Relaxed structures: NiVTe4

A uniaxial stress strained NiVTe4 along [010]. Positive strain is tensile. Indices refer to the conventional cell of the ordered crystal (P21/m). The atoms and the rest of the lattice relaxed, so that the only stress is the imposed one.

NiVTe4 (P21/m), relaxed in PBEsol (VASP):
{"group": "P2_1/m", "cell": {"a": 6.131, "b": 3.583, "c": 13.019, "beta": 93.74}, "sites": [["Ni", "2e", 0.0015, 0.25, 0.6279], ["Te", "2e", 0.2165, 0.25, 0.2851], ["Te", "2e", 0.2213, 0.75, 0.5435], ["Te", "2e", 0.2251, 0.25, 0.8004], ["Te", "2e", 0.3014, 0.75, 0.0526], ["V", "2e", 0.0075, 0.25, 0.0948]]}

NiVTe4 (P21/m), -2.4% uniaxial strain along [010], relaxed in PBEsol (VASP):
{"group": "P2_1/m", "cell": {"a": 6.187, "b": 3.497, "c": 13.152, "beta": 95.09}, "sites": [["Ni", "2e", 0.0012, 0.75, 0.372], ["Te", "2e", 0.2187, 0.25, 0.285], ["Te", "2e", 0.2207, 0.25, 0.8007], ["Te", "2e", 0.222, 0.75, 0.5444], ["Te", "2e", 0.3036, 0.75, 0.0542], ["V", "2e", 0.0082, 0.25, 0.0939]]}

NiVTe4 (P21/m), -1.2% uniaxial strain along [010], relaxed in PBEsol (VASP):
{"group": "P2_1/m", "cell": {"a": 6.159, "b": 3.54, "c": 13.092, "beta": 94.47}, "sites": [["Ni", "2e", 0.0001, 0.25, 0.628], ["Te", "2e", 0.2175, 0.25, 0.285], ["Te", "2e", 0.2215, 0.75, 0.544], ["Te", "2e", 0.2225, 0.25, 0.8006], ["Te", "2e", 0.3026, 0.75, 0.0534], ["V", "2e", 0.0081, 0.25, 0.0942]]}

NiVTe4 (P21/m), +1.2% uniaxial strain along [010], relaxed in PBEsol (VASP):
{"group": "P2_1/m", "cell": {"a": 6.108, "b": 3.626, "c": 12.928, "beta": 92.73}, "sites": [["Ni", "2e", 0.0034, 0.25, 0.6277], ["Te", "2e", 0.2152, 0.25, 0.285], ["Te", "2e", 0.2213, 0.75, 0.5425], ["Te", "2e", 0.229, 0.25, 0.7997], ["Te", "2e", 0.2995, 0.75, 0.052], ["V", "2e", 0.0059, 0.25, 0.0956]]}

NiVTe4 (P21/m), +2.4% uniaxial strain along [010], relaxed in PBEsol (VASP):
{"group": "P2_1/m", "cell": {"a": 6.083, "b": 3.669, "c": 12.853, "beta": 91.8}, "sites": [["Ni", "2e", 0.0052, 0.25, 0.6274], ["Te", "2e", 0.2133, 0.25, 0.2849], ["Te", "2e", 0.2216, 0.75, 0.5415], ["Te", "2e", 0.2324, 0.25, 0.7989], ["Te", "2e", 0.2979, 0.75, 0.0518], ["V", "2e", 0.0041, 0.25, 0.0961]]}

NiVTe4 (P21/m), +2.4% uniaxial strain along [010], other dimensions held, relaxed in PBEsol (VASP):
{"group": "P2_1/m", "cell": {"a": 6.131, "b": 3.669, "c": 13.018, "beta": 93.72}, "sites": [["Ni", "2e", 0.0006, 0.25, 0.628], ["Te", "2e", 0.2147, 0.25, 0.2868], ["Te", "2e", 0.2163, 0.75, 0.5455], ["Te", "2e", 0.2222, 0.25, 0.802], ["Te", "2e", 0.2988, 0.75, 0.0528], ["V", "2e", 0.0088, 0.25, 0.0955]]}
